Relaxed structures: In2GaAs2Sb

In In2GaAs2Sb, a fraction x of the As atoms was replaced by P. Every composition used one cell of 12 atoms with 4 of these sites, and the atoms and the lattice relaxed.

In2GaAs2Sb (P1), relaxed in r2SCAN (our DFT code):
12
Lattice="-2.6237 4.3055 5.5337 2.6235 4.3052 -5.5336 -4.5697 -2.1527 -5.5235" pbc="T T T"
In -3.812 0 -6.788
In -3.812 4.305 -6.788
As -4.504 2.153 -5.405
As -4.504 6.458 -5.405
In 0.045 4.305 -5.21
Sb -0.77 2.152 -3.64
Sb -0.77 6.458 -3.64
Ga -3.385 2.153 -3.218
Ga -3.385 6.458 -3.218
As -3.887 0.001 -1.982
As -3.887 4.306 -1.982
In -2.578 4.305 0.324

In2GaAs2Sb (P1), relaxed in PBEsol (our DFT code):
12
Lattice="-2.6128 4.2896 5.5112 2.6125 4.2891 -5.511 -4.5512 -2.1447 -5.5014" pbc="T T T"
In -3.795 0 -6.761
In -3.796 4.289 -6.761
As -4.487 2.145 -5.387
As -4.488 6.434 -5.387
In 0.044 4.288 -5.188
Sb -0.766 2.144 -3.625
Sb -0.766 6.433 -3.625
Ga -3.372 2.145 -3.203
Ga -3.373 6.435 -3.203
As -3.869 0.001 -1.974
As -3.869 4.29 -1.974
In -2.569 4.289 0.323

In2GaAs2Sb (P1), relaxed in r2SCAN+D3(BJ) (our DFT code):
12
Lattice="-2.6108 4.2823 5.5062 2.6107 4.282 -5.506 -4.5472 -2.1411 -5.496" pbc="T T T"
In -3.792 0 -6.755
In -3.792 4.282 -6.755
As -4.481 2.141 -5.378
As -4.481 6.423 -5.378
In 0.046 4.281 -5.186
Sb -0.767 2.141 -3.621
Sb -0.767 6.423 -3.621
Ga -3.369 2.141 -3.2
Ga -3.369 6.424 -3.2
As -3.867 0.001 -1.973
As -3.867 4.283 -1.973
In -2.565 4.281 0.32

In2GaAs2Sb (P1), relaxed in CAM-B3LYP (our DFT code):
12
Lattice="-2.6142 4.3017 5.5123 2.6139 4.3016 -5.5124 -4.5535 -2.1506 -5.5024" pbc="T T T"
In -3.808 0 -6.768
In -3.808 4.302 -6.768
As -4.489 2.151 -5.394
As -4.49 6.452 -5.394
In 0.04 4.304 -5.175
Sb -0.757 2.153 -3.636
Sb -0.757 6.454 -3.636
Ga -3.364 2.15 -3.208
Ga -3.364 6.451 -3.208
As -3.876 -0.002 -1.964
As -3.876 4.3 -1.964
In -2.574 4.304 0.338

In2GaAs2Sb (P1), relaxed in HSE06 (our DFT code):
12
Lattice="-2.6143 4.3154 5.51 2.6139 4.3145 -5.5095 -4.5581 -2.1576 -5.5021" pbc="T T T"
In -3.807 0 -6.76
In -3.807 4.315 -6.76
As -4.494 2.157 -5.394
As -4.494 6.472 -5.393
In 0.037 4.315 -5.175
Sb -0.761 2.158 -3.632
Sb -0.761 6.473 -3.632
Ga -3.372 2.157 -3.206
Ga -3.372 6.472 -3.206
As -3.876 0 -1.973
As -3.876 4.315 -1.972
In -2.577 4.316 0.335

In4Ga2As3PSb2 (P1), relaxed in PBEsol (our DFT code):
12
Lattice="-2.6008 4.2643 5.4762 2.6004 4.2641 -5.4762 -4.5219 -2.1319 -5.4625" pbc="T T T"
In -3.787 -0.047 -6.684
In -3.777 4.31 -6.687
As -4.458 2.132 -5.357
P -4.45 6.396 -5.345
In 0.118 4.26 -5.15
Sb -0.755 2.135 -3.595
Sb -0.765 6.393 -3.602
Ga -3.357 2.134 -3.179
Ga -3.386 6.396 -3.231
As -3.866 4.268 -1.97
As -3.838 -0.002 -1.95
In -2.558 4.268 0.312

In4Ga2As3PSb2 (P1), relaxed in r2SCAN+D3(BJ) (our DFT code):
12
Lattice="-2.5958 4.2617 5.4654 2.5957 4.2616 -5.4653 -4.5155 -2.1308 -5.4526" pbc="T T T"
In -3.782 -0.045 -6.671
In -3.772 4.306 -6.674
As -4.449 2.131 -5.345
P -4.441 6.392 -5.332
In 0.113 4.258 -5.14
Sb -0.754 2.133 -3.589
Sb -0.765 6.39 -3.596
Ga -3.35 2.133 -3.174
Ga -3.379 6.392 -3.223
As -3.834 -0.002 -1.95
As -3.86 4.265 -1.97
In -2.554 4.265 0.311

In4Ga2As3PSb2 (P1), relaxed in HSE06 (our DFT code):
12
Lattice="-2.6103 4.2838 5.4921 2.6096 4.2818 -5.4909 -4.5379 -2.1419 -5.478" pbc="T T T"
In -3.805 -0.045 -6.705
In -3.795 4.326 -6.707
As -4.475 2.141 -5.374
P -4.467 6.423 -5.364
In 0.115 4.279 -5.158
Sb -0.752 2.144 -3.61
Sb -0.762 6.421 -3.616
Ga -3.363 2.143 -3.189
Ga -3.392 6.423 -3.24
As -3.856 -0.003 -1.951
As -3.883 4.285 -1.968
In -2.568 4.287 0.32

In2GaAsPSb (P1), relaxed in r2SCAN (our DFT code):
12
Lattice="-2.5973 4.2594 5.4592 2.5971 4.2592 -5.4591 -4.5091 -2.1296 -5.4422" pbc="T T T"
In -3.782 0 -6.634
In -3.782 4.259 -6.634
P -4.435 2.13 -5.329
P -4.435 6.389 -5.329
In 0.111 4.259 -5.14
Sb -0.756 2.129 -3.587
Sb -0.756 6.389 -3.587
Ga -3.378 2.13 -3.218
Ga -3.378 6.389 -3.218
As -3.849 0.001 -1.955
As -3.849 4.26 -1.955
In -2.486 4.259 0.319

In2GaAsPSb (P1), relaxed in PBEsol (our DFT code):
12
Lattice="-2.5893 4.2379 5.443 2.5891 4.2377 -5.4429 -4.4924 -2.1188 -5.4247" pbc="T T T"
In -3.767 0 -6.613
In -3.767 4.238 -6.613
P -4.42 2.119 -5.316
P -4.42 6.357 -5.316
In 0.117 4.237 -5.127
Sb -0.754 2.118 -3.573
Sb -0.754 6.356 -3.573
Ga -3.369 2.119 -3.207
Ga -3.369 6.357 -3.207
As -3.834 0.001 -1.946
As -3.834 4.239 -1.945
In -2.473 4.237 0.316

In2GaAsPSb (P1), relaxed in r2SCAN-L (VASP):
12
Lattice="-2.6056 4.2678 5.4818 2.608 4.2643 -5.4778 -4.5228 -2.1368 -5.462" pbc="T T T"
In -3.792 0 -6.657
In -3.791 4.267 -6.655
P -4.446 2.132 -5.346
P -4.445 6.398 -5.344
In 0.12 4.265 -5.158
Sb -0.761 2.131 -3.596
Sb -0.759 6.397 -3.594
Ga -3.392 2.125 -3.231
Ga -3.39 6.391 -3.229
As -3.86 -0.006 -1.961
As -3.859 4.26 -1.959
In -2.487 4.267 0.322

In2GaAsPSb (P1), relaxed in r2SCAN+D3(BJ) (our DFT code):
12
Lattice="-2.585 4.2367 5.4327 2.5849 4.2366 -5.4327 -4.4873 -2.1183 -5.4156" pbc="T T T"
In -3.763 0 -6.602
In -3.763 4.237 -6.602
P -4.413 2.119 -5.303
P -4.413 6.355 -5.303
In 0.112 4.236 -5.117
Sb -0.754 2.118 -3.568
Sb -0.754 6.355 -3.568
Ga -3.362 2.119 -3.2
Ga -3.362 6.355 -3.2
As -3.83 0 -1.946
As -3.83 4.237 -1.946
In -2.473 4.236 0.315

In2GaAsPSb (P1), relaxed in CAM-B3LYP (our DFT code):
12
Lattice="-2.5963 4.2511 5.4594 2.5958 4.2497 -5.4585 -4.5031 -2.1255 -5.4404" pbc="T T T"
In -3.785 0.001 -6.643
In -3.785 4.251 -6.643
P -4.433 2.125 -5.331
P -4.433 6.376 -5.331
In 0.109 4.25 -5.131
Sb -0.746 2.124 -3.592
Sb -0.746 6.375 -3.591
Ga -3.363 2.125 -3.215
Ga -3.363 6.376 -3.215
As -3.848 -0.001 -1.941
As -3.848 4.249 -1.941
In -2.488 4.251 0.328

In2GaAsPSb (P1), relaxed in HSE06 (our DFT code):
12
Lattice="-2.5984 4.2582 5.4607 2.5979 4.2568 -5.4599 -4.5098 -2.1291 -5.4431" pbc="T T T"
In -3.786 0 -6.638
In -3.786 4.257 -6.637
P -4.439 2.128 -5.335
P -4.439 6.386 -5.335
In 0.114 4.257 -5.138
Sb -0.752 2.128 -3.589
Sb -0.752 6.386 -3.589
Ga -3.377 2.129 -3.218
Ga -3.377 6.386 -3.217
As -3.852 0 -1.948
As -3.852 4.257 -1.948
In -2.485 4.258 0.322

In4Ga2AsP3Sb2 (P1), relaxed in PBEsol (our DFT code):
12
Lattice="-2.5731 4.2068 5.4092 2.5727 4.2064 -5.4091 -4.4697 -2.1032 -5.3937" pbc="T T T"
In -3.7 0.001 -6.579
In -3.74 4.207 -6.576
P -4.414 2.104 -5.283
P -4.378 6.311 -5.275
In 0.128 4.208 -5.101
Sb -0.757 6.31 -3.552
Sb -0.753 2.103 -3.547
Ga -3.371 2.158 -3.164
Ga -3.358 6.255 -3.157
As -3.804 0 -1.941
P -3.824 4.208 -1.939
In -2.503 4.204 0.259

In4Ga2AsP3Sb2 (P1), relaxed in r2SCAN+D3(BJ) (our DFT code):
12
Lattice="-2.5695 4.2064 5.4002 2.5692 4.2062 -5.4001 -4.4666 -2.103 -5.3861" pbc="T T T"
In -3.698 0 -6.57
In -3.739 4.207 -6.567
P -4.408 2.103 -5.272
P -4.374 6.31 -5.264
In 0.122 4.208 -5.092
Sb -0.753 2.102 -3.543
Sb -0.758 6.311 -3.548
Ga -3.364 2.155 -3.16
Ga -3.353 6.257 -3.153
As -3.803 -0.001 -1.94
P -3.821 4.207 -1.941
In -2.501 4.204 0.259

In4Ga2AsP3Sb2 (P1), relaxed in HSE06 (our DFT code):
12
Lattice="-2.582 4.228 5.4269 2.5814 4.2266 -5.426 -4.4877 -2.1139 -5.4125" pbc="T T T"
In -3.718 0 -6.604
In -3.761 4.228 -6.6
P -4.431 2.113 -5.303
P -4.399 6.341 -5.295
In 0.123 4.23 -5.112
Sb -0.751 2.113 -3.563
Sb -0.757 6.341 -3.568
Ga -3.377 2.166 -3.176
Ga -3.367 6.288 -3.169
As -3.824 -0.002 -1.942
P -3.84 4.227 -1.941
In -2.513 4.226 0.266

In2GaP2Sb (P1), relaxed in r2SCAN (our DFT code):
12
Lattice="-2.5668 4.1974 5.3951 2.5666 4.1973 -5.3951 -4.4665 -2.0986 -5.3832" pbc="T T T"
In -3.692 0 -6.567
In -3.692 4.197 -6.567
P -4.39 2.099 -5.26
P -4.39 6.296 -5.26
In 0.079 4.197 -5.138
Sb -0.758 2.098 -3.542
Sb -0.758 6.296 -3.542
Ga -3.368 2.099 -3.131
Ga -3.368 6.296 -3.131
P -3.812 0 -1.941
P -3.812 4.198 -1.941
In -2.488 4.197 0.257

In2GaP2Sb (P1), relaxed in PBEsol (our DFT code):
12
Lattice="-2.5584 4.174 5.3785 2.5581 4.1737 -5.3784 -4.4464 -2.0868 -5.3641" pbc="T T T"
In -3.671 0 -6.544
In -3.672 4.174 -6.544
P -4.372 2.087 -5.244
P -4.372 6.261 -5.244
In 0.083 4.173 -5.127
Sb -0.755 2.086 -3.528
Sb -0.755 6.26 -3.528
Ga -3.358 2.087 -3.116
Ga -3.358 6.261 -3.116
P -3.795 0.001 -1.932
P -3.795 4.175 -1.932
In -2.475 4.173 0.252

In2GaP2Sb (P1), relaxed in r2SCAN+D3(BJ) (our DFT code):
12
Lattice="-2.555 4.1753 5.3698 2.5549 4.1753 -5.3698 -4.4454 -2.0876 -5.3577" pbc="T T T"
In -3.674 0 -6.536
In -3.674 4.175 -6.536
P -4.369 2.088 -5.234
P -4.369 6.263 -5.234
In 0.08 4.175 -5.116
Sb -0.755 2.087 -3.524
Sb -0.755 6.263 -3.524
Ga -3.353 2.088 -3.114
Ga -3.353 6.263 -3.114
P -3.794 0 -1.933
P -3.794 4.176 -1.933
In -2.475 4.175 0.254

In2GaP2Sb (P1), relaxed in CAM-B3LYP (our DFT code):
12
Lattice="-2.5658 4.1937 5.397 2.5654 4.1926 -5.3964 -4.461 -2.0968 -5.3834" pbc="T T T"
In -3.698 0 -6.578
In -3.698 4.194 -6.578
P -4.388 2.096 -5.266
P -4.388 6.29 -5.265
In 0.077 4.193 -5.127
Sb -0.748 2.096 -3.549
Sb -0.748 6.289 -3.549
Ga -3.353 2.097 -3.133
Ga -3.353 6.29 -3.132
P -3.812 -0.001 -1.927
P -3.812 4.192 -1.926
In -2.489 4.194 0.27

In2GaP2Sb (P1), relaxed in HSE06 (our DFT code):
12
Lattice="-2.5667 4.1965 5.3957 2.5663 4.1951 -5.3948 -4.4652 -2.0982 -5.3832" pbc="T T T"
In -3.693 0 -6.569
In -3.693 4.196 -6.569
P -4.391 2.097 -5.265
P -4.391 6.293 -5.264
In 0.08 4.196 -5.136
Sb -0.753 2.098 -3.544
Sb -0.754 6.293 -3.544
Ga -3.366 2.098 -3.13
Ga -3.366 6.294 -3.129
P -3.813 0 -1.934
P -3.813 4.195 -1.934
In -2.487 4.196 0.26
